Relaxed structures: Hg2Zn3S5

The outermost plane of S on both faces of a (11-20) film of Hg2Zn3S5 was replaced by Se or Te. The film has 40 atoms in its cell. They relaxed, at the in-plane lattice that an earlier step gave it.

A (11-20) film of Hg2Zn3S5, about 8 Å thick (on the ordered crystal's own axes), relaxed in PBEsol:
40
Lattice="16.4161 -0.0002 0 -0.931 6.7054 0 0 0 18.8676" pbc="T T F"
S 11.552 2.587 6.058
S 14.738 5.568 6.119
S 5.503 1.935 6.511
S 2.302 3.721 6.471
S 8.859 0.068 6.555
Hg -0.091 3.813 6.767
Hg 12.546 4.7 6.765
Zn 9.561 2.167 7
Zn 6.705 0.154 7.157
Zn 3.349 1.831 7.153
Hg 12.677 1.734 8.148
Hg 15.393 6.698 8.259
S 15.171 2.228 8.393
Zn 6.137 3.124 8.374
Zn 2.718 4.897 8.416
Zn 8.887 5.777 8.384
S 2.512 0.262 8.546
S 8.453 3.458 8.51
S 11.205 5.994 8.479
S 5.036 5.22 8.56
S 5.502 1.867 10.307
S 2.047 3.615 10.321
S 8.919 0.106 10.357
S 11.67 2.642 10.388
Zn 3.184 1.544 10.452
Zn 9.353 2.424 10.483
S 14.705 5.58 10.475
Zn 5.672 6.476 10.493
Hg 15.858 3.345 10.608
Hg 12.211 5.087 10.72
Zn 6.239 3.507 11.71
Zn 2.884 5.184 11.714
Zn 9.095 5.52 11.867
Hg 0.375 0.461 12.1
Hg 13.011 1.348 12.102
S 8.394 3.42 12.312
S 2.767 0.368 12.396
S 5.037 5.287 12.356
S 15.204 2.216 12.748
S 11.087 5.94 12.809

A (11-20) film of Hg2Zn3S5, about 8 Å thick (on the ordered crystal's own axes), with Se for the outermost S, relaxed in PBEsol:
40
Lattice="16.4161 -0.0002 0 -0.931 6.7054 0 0 0 19.7514" pbc="T T F"
Se 11.574 2.585 6.325
Se 14.785 5.615 6.364
S 5.518 1.922 6.945
S 2.291 3.716 6.913
S 8.847 0.022 6.991
Hg 12.48 4.824 7.199
Hg -0.119 3.729 7.264
Zn 9.521 2.134 7.413
Zn 6.694 0.127 7.596
Zn 3.362 1.843 7.585
Hg 16.377 0.005 8.625
Hg 12.676 1.797 8.558
Zn 6.139 3.107 8.814
Zn 2.719 4.889 8.849
Zn 8.881 5.758 8.831
S 15.174 2.213 8.913
S 8.458 3.435 8.947
S 2.539 0.267 8.984
S 5.038 5.201 9.008
S 11.191 6.042 8.953
S 5.504 1.848 10.744
S 8.923 0.083 10.804
S 11.657 2.689 10.798
S 2.073 3.62 10.767
S 14.708 5.565 10.839
Zn 3.184 1.536 10.902
Zn 9.347 2.405 10.92
Zn 5.674 6.46 10.937
Hg 15.912 3.357 11.126
Hg 12.21 5.15 11.193
Zn 6.228 3.48 12.155
Zn 2.897 5.195 12.166
Zn 9.056 5.487 12.339
Hg 0.347 0.376 12.488
Hg 12.946 1.471 12.552
S 2.757 0.363 12.838
S 8.382 3.375 12.76
S 5.052 5.274 12.806
Se 15.25 2.262 13.387
Se 11.109 5.937 13.426

A (11-20) film of Hg2Zn3S5, about 8 Å thick (on the ordered crystal's own axes), with Te for the outermost S, relaxed in PBEsol:
40
Lattice="16.4161 -0.0002 0 -0.931 6.7054 0 0 0 19.7514" pbc="T T F"
Te 11.605 2.558 6.107
Te 14.855 5.782 6.126
S 5.531 1.886 6.937
S 2.296 3.694 6.908
S 7.895 6.645 6.987
Hg 12.431 4.955 7.111
Hg -0.14 3.732 7.248
Zn 9.451 2.07 7.38
Zn 6.674 0.074 7.594
Zn 3.373 1.83 7.581
Hg 16.404 0.065 8.61
Hg 12.665 1.858 8.556
Zn 6.14 3.067 8.814
Zn 2.719 4.863 8.843
Zn 8.886 5.715 8.835
S 15.178 2.272 8.948
S 8.461 3.388 8.947
S 2.565 0.255 8.988
S 5.039 5.157 9.016
S 11.188 6.069 8.958
S 5.504 1.804 10.736
S 8.926 0.035 10.804
S 11.653 2.716 10.794
S 2.099 3.607 10.764
S 14.712 5.625 10.803
Zn 3.184 1.51 10.909
Zn 9.352 2.362 10.917
Zn 5.674 6.42 10.937
Hg 15.938 3.418 11.141
Hg 12.199 5.211 11.195
Zn 6.209 3.426 12.157
Zn 2.908 5.183 12.17
Zn 8.985 5.422 12.371
Hg 0.326 0.38 12.503
Hg 12.897 1.603 12.64
S 2.762 0.342 12.843
S 8.36 3.293 12.765
S 5.066 5.238 12.814
Te 15.32 2.429 13.626
Te 11.14 5.911 13.644
